Crystal record: TlYbF3 (Pm-3m)

TlYbF3 was built from CsYbF3 (Pm-3m) by replacing Cs by Tl.

How was it computed?
The geometry is from r2SCAN (VASP, 520 eV cutoff) under symmetry constraints. Single-point runs followed with the hybrid HSE06 (VASP).

Computing times, on virtual CPUs of a shared Intel Xeon server
Method | k-points | One run
r2SCAN (VASP) | 9×9×9 | 2 min on 1 CPU
HLE17 (VASP) | 9×9×9 | 2.3 min on 1 CPU
r2SCAN+rVV10 (VASP) | 9×9×9 | 2.4 min on 2 CPUs
DSH (VASP) | 5×5×5 | 2.4 min on 8 CPUs
HSE06 (VASP) | 4×4×4 | 4.1 min on 4 CPUs
HSE06+BSE (VASP) | 5×5×5 | 1.8 min on 16 CPUs
One run is the wall time to compute the 5-atom cell from scratch, at fixed geometry with those k-points, plus any analysis of its bands, orbitals and charges, which differs between methods. One run of DSH (VASP) leaves out the run for its permittivity. Semilocal runs correct the energies, forces and stresses of HSE06 (VASP) for a coarse k-mesh, and a single run's time leaves them out. The time of a method with +BSE in its name includes its semilocal bands and screening, but not the run whose gap it borrows.

A machine-learned potential finds that this structure, once disturbed, distorts and gains at least 58 meV per atom. Spin-orbit coupling is left out of the properties listed below, though the crystal holds Tl. Optical values are for the mean permittivity over polarisations, from direct transitions, broadened by 0.1 eV or more, and lack excitons, local fields and phonons. They have a k-mesh of their own (24×24×24), which can leave them a few per cent off. For HSE06 they come from the transitions of r2SCAN, all moved by the difference between the direct gaps, which can jump by a few tenths of an eV where that gap changes its k-point or its bands. The onset of absorption is not the band gap. In tests on known crystals, it was typically 23% too low in PBEsol and 8% too low in r2SCAN, but 9% too high with the hybrid HSE06. r2SCAN: The 4f electrons are frozen in the core as in Yb2+, so there are no 4f levels or moments. HSE06: The 4f electrons are frozen in the core as in Yb2+, so there are no 4f levels or moments. r2SCAN (VASP): With the Yb_2 pseudopotential, volumes can be far from those in all-electron runs with the same functional: YbO's is 5% smaller and YbF2's over 10% smaller, while YbS's is 4% larger. The HSE06 k-mesh is coarse, which can put its gap about 0.05 eV off.

Where are the atoms?
The crystal is cubic (Pm-3m). Its primitive cell in extended XYZ format, in Å:
5
Lattice="4.3531 0 0 0 4.3531 0 0 0 4.3531" pbc="T T T"
F 0 2.177 2.177
F 2.177 0 2.177
F 2.177 2.177 0
Tl 0 0 0
Yb 2.177 2.177 2.177

What does the calculation predict?
Property | r2SCAN | HSE06
Band gap (eV) | 4.84 | 5.65
Formation energy (eV/atom) | −3.546 | n/a
Volume per atom (Å³) | 16.50 | n/a
Onset of strong absorption (10 per μm), in eV | 5.06 | 5.82

In r2SCAN the gap is direct; the valence edge is mainly F p and Tl s; the conduction edge is mainly Tl p. In ABINIT, PBEsol gives a formation energy of −2.704 eV/atom (while in VASP it gives −3.251 eV/atom). All-electron PBEsol in the program Elk disagrees on the band gap, giving 0.00 eV. Local-orbital PBEsol+D3 in the program PySCF disagrees on the band gap, giving 0.00 eV. Excitons were added by the Bethe-Salpeter equation (HSE06+BSE, in VASP), on PBEsol bands moved rigidly to the gap of HSE06. The equation's k-mesh and limited bands can put its refractive index 5% off, or 10% near the absorption edge. HSE06's gap is often 1 to 3 eV too narrow in a wide-gap crystal, and about 1 eV in a thin film, which puts the excitons too low by as much, and an index up to 15% too high. In HSE06+BSE, the mean refractive index at 589 nm is 1.92.

What is known of its stability?
At 0 K, PBEsol in the program VASP finds it unstable, with imaginary vibration at the zone centre (down to 41i cm⁻¹).